Relaxed structures: Ag3VSSe3

In Ag3VSSe3, one S atom in 4 was replaced by P or Cl. All runs used one cell of 32 atoms, in which the atoms and the lattice relaxed.

Ag3VSSe3 (R3m), relaxed in r2SCAN (VASP):
{"group": "R3m", "cell": {"a": 8.497, "c": 10.91}, "sites": [["Ag", "9b", 0.0004, 0.5002, 0.6683], ["S", "3a", 0, 0, 0.9648], ["Se", "9b", 0.0267, 0.5133, 0.9062], ["V", "3a", 0, 0, 0.1679]]}

Ag3VSSe3 (R3m), relaxed in vdW-DF2 (VASP):
{"group": "R3m", "cell": {"a": 8.811, "c": 11.549}, "sites": [["Ag", "9b", 0.1684, 0.3368, 0.002], ["S", "3a", 0, 0, 0.9732], ["Se", "9b", 0.0283, 0.5141, 0.9031], ["V", "3a", 0, 0, 0.1678]]}

Ag3VSSe3 (R3m), relaxed in WC (SIESTA):
{"group": "R3m", "cell": {"a": 8.402, "c": 10.865}, "sites": [["Ag", "9b", 0.0005, 0.5003, 0.6684], ["S", "3a", 0, 0, 0.9626], ["Se", "9b", 0.0189, 0.5095, 0.9069], ["V", "3a", 0, 0, 0.1675]]}

P substituting for S in Ag3VSSe3 (R3m), 1 in 4, relaxed in r2SCAN (VASP):
{"group": "R3m", "cell": {"a": 17.004, "c": 10.86}, "sites": [["Ag", "9b", 0.0831, 0.1661, 0.3347], ["Ag", "9b", 0.161, 0.0805, 0.9975], ["Ag", "18c", 0.0844, 0.417, 0.3357], ["P", "3a", 0, 0, 0.9599], ["S", "9b", 0.0007, 0.5004, 0.9653], ["Se", "9b", 0.0897, 0.1794, 0.5735], ["Se", "9b", 0.1545, 0.0773, 0.2389], ["Se", "18c", 0.0908, 0.4096, 0.5745], ["V", "3a", 0, 0, 0.1667], ["V", "9b", 0.0008, 0.5004, 0.169]]}

P substituting for S in Ag3VSSe3 (R3m), 1 in 4, relaxed in PBEsol (VASP):
{"group": "R3m", "cell": {"a": 16.69, "c": 10.652}, "sites": [["Ag", "9b", 0.0832, 0.1665, 0.3351], ["Ag", "9b", 0.1623, 0.0812, 0.9984], ["Ag", "18c", 0.084, 0.4165, 0.3351], ["P", "3a", 0, 0, 0.9559], ["S", "9b", 0.0008, 0.5004, 0.961], ["Se", "9b", 0.0883, 0.1767, 0.5751], ["Se", "9b", 0.1574, 0.0787, 0.241], ["Se", "18c", 0.0892, 0.4114, 0.5754], ["V", "3a", 0, 0, 0.1675], ["V", "9b", 0.0006, 0.5003, 0.1688]]}

P substituting for S in Ag3VSSe3 (R3m), 1 in 4, relaxed in vdW-DF2 (VASP):
{"group": "R3m", "cell": {"a": 17.643, "c": 11.477}, "sites": [["Ag", "9b", 0.082, 0.164, 0.3343], ["Ag", "9b", 0.1611, 0.0806, 0.998], ["Ag", "18c", 0.0012, 0.25, 0.6697], ["P", "3a", 0, 0, 0.9663], ["S", "9b", 0.0007, 0.5004, 0.9732], ["Se", "9b", 0.0902, 0.1804, 0.5705], ["Se", "9b", 0.1538, 0.0769, 0.2361], ["Se", "18c", 0.0915, 0.4093, 0.5718], ["V", "3a", 0, 0, 0.1659], ["V", "9b", 0.0008, 0.5004, 0.1689]]}

P substituting for S in Ag3VSSe3 (R3m), 1 in 4, relaxed in WC (SIESTA):
{"group": "R3m", "cell": {"a": 16.807, "c": 10.849}, "sites": [["Ag", "9b", 0.0829, 0.1659, 0.3352], ["Ag", "9b", 0.1623, 0.0811, 0.9989], ["Ag", "18c", 0.0841, 0.4167, 0.3356], ["P", "3a", 0, 0, 0.9581], ["S", "9b", 0.0009, 0.5005, 0.9636], ["Se", "9b", 0.0879, 0.1757, 0.574], ["Se", "9b", 0.1583, 0.0791, 0.2396], ["Se", "18c", 0.0888, 0.4117, 0.5745], ["V", "3a", 0, 0, 0.1667], ["V", "9b", 0.0007, 0.5004, 0.1684]]}

Cl substituting for S in Ag3VSSe3 (R3m), 1 in 4, spin-polarized, relaxed in r2SCAN (VASP):
{"group": "R3m", "cell": {"a": 17.133, "c": 10.964}, "sites": [["Ag", "9b", 0.0859, 0.1718, 0.3319], ["Ag", "9b", 0.1877, 0.0939, 0.0173], ["Ag", "18c", 0.0838, 0.417, 0.3315], ["Cl", "3a", 0, 0, 0.9696], ["S", "9b", 0.1679, 0.3357, 0.2956], ["Se", "9b", 0.091, 0.182, 0.5687], ["Se", "9b", 0.1537, 0.0769, 0.2452], ["Se", "18c", 0.0895, 0.4088, 0.5694], ["V", "3a", 0, 0, 0.1798], ["V", "9b", 0.1669, 0.3339, 0.4977]]}

Cl substituting for S in Ag3VSSe3 (R3m), 1 in 4, spin-polarized, relaxed in PBEsol (VASP):
{"group": "R3m", "cell": {"a": 16.825, "c": 10.724}, "sites": [["Ag", "9b", 0.0857, 0.1714, 0.3327], ["Ag", "9b", 0.1839, 0.092, 0.0136], ["Ag", "18c", 0.0842, 0.4169, 0.3322], ["Cl", "3a", 0, 0, 0.9646], ["S", "9b", 0.1676, 0.3352, 0.2913], ["Se", "9b", 0.0894, 0.1789, 0.5712], ["Se", "9b", 0.1556, 0.0778, 0.2456], ["Se", "18c", 0.0878, 0.4101, 0.5718], ["V", "3a", 0, 0, 0.1778], ["V", "9b", 0.1669, 0.3337, 0.4982]]}

Cl substituting for S in Ag3VSSe3 (R3m), 1 in 4, spin-polarized, relaxed in vdW-DF2 (VASP):
{"group": "R3m", "cell": {"a": 17.833, "c": 11.549}, "sites": [["Ag", "9b", 0.0858, 0.1716, 0.3304], ["Ag", "9b", 0.1911, 0.0955, 0.0208], ["Ag", "18c", 0.0014, 0.2506, 0.6639], ["Cl", "3a", 0, 0, 0.9786], ["S", "9b", 0.1682, 0.3364, 0.3025], ["Se", "9b", 0.0919, 0.1838, 0.5656], ["Se", "9b", 0.1515, 0.0758, 0.2433], ["Se", "18c", 0.0909, 0.4087, 0.5669], ["V", "3a", 0, 0, 0.1805], ["V", "9b", 0.1671, 0.3342, 0.4976]]}

Cl substituting for S in Ag3VSSe3 (R3m), 1 in 4, spin-polarized, relaxed in WC (SIESTA):
{"group": "R3m", "cell": {"a": 16.931, "c": 10.924}, "sites": [["Ag", "9b", 0.0862, 0.1724, 0.332], ["Ag", "9b", 0.1837, 0.0919, 0.0147], ["Ag", "18c", 0.0004, 0.2504, 0.6656], ["Cl", "3a", 0, 0, 0.9688], ["S", "9b", 0.1683, 0.3365, 0.2936], ["Se", "9b", 0.0895, 0.179, 0.5695], ["Se", "9b", 0.1566, 0.0783, 0.2459], ["Se", "18c", 0.0878, 0.4115, 0.5704], ["V", "3a", 0, 0, 0.1796], ["V", "9b", 0.1673, 0.3347, 0.4976]]}
